Relaxed structures: NpOSe

A uniaxial stress strained NpOSe along [100]. Positive strain is tensile. The atoms and the rest of the lattice relaxed, so that the only stress is the imposed one.

NpOSe (P4/nmm), spin-polarized, relaxed in PBEsol (VASP):
{"group": "P4/nmm", "origin": 2, "cell": {"a": 3.812, "c": 6.876}, "sites": [["Np", "2c", 0.25, 0.25, 0.8176], ["O", "2a", 0.25, 0.75, 0], ["Se", "2c", 0.25, 0.25, 0.3721]]}

NpOSe (P4/nmm), +0.8% uniaxial strain along [100], spin-polarized, relaxed in PBEsol (VASP):
{"group": "Pmmn", "origin": 2, "cell": {"a": 3.808, "b": 3.842, "c": 6.85}, "sites": [["Np", "2b", 0.25, 0.75, 0.1821], ["O", "2a", 0.25, 0.25, 0.0004], ["Se", "2b", 0.25, 0.75, 0.6281]]}

NpOSe (P4/nmm), +1.6% uniaxial strain along [100], spin-polarized, relaxed in PBEsol (VASP):
{"group": "Pmmn", "origin": 2, "cell": {"a": 3.804, "b": 3.873, "c": 6.823}, "sites": [["Np", "2b", 0.25, 0.75, 0.1818], ["O", "2a", 0.25, 0.25, 0.0008], ["Se", "2b", 0.25, 0.75, 0.6283]]}

NpOSe (P4/nmm), +2.4% uniaxial strain along [100], spin-polarized, relaxed in PBEsol (VASP):
{"group": "Pmmn", "origin": 2, "cell": {"a": 3.801, "b": 3.903, "c": 6.796}, "sites": [["Np", "2b", 0.25, 0.75, 0.1814], ["O", "2a", 0.25, 0.25, 0.0011], ["Se", "2b", 0.25, 0.75, 0.6286]]}

NpOSe (P4/nmm), +2.4% uniaxial strain along [100], other dimensions held, spin-polarized, relaxed in PBEsol (VASP):
{"group": "Pmmn", "origin": 2, "cell": {"a": 3.812, "b": 3.903, "c": 6.876}, "sites": [["Np", "2b", 0.25, 0.75, 0.1804], ["O", "2a", 0.25, 0.25, 0.0008], ["Se", "2b", 0.25, 0.75, 0.6293]]}
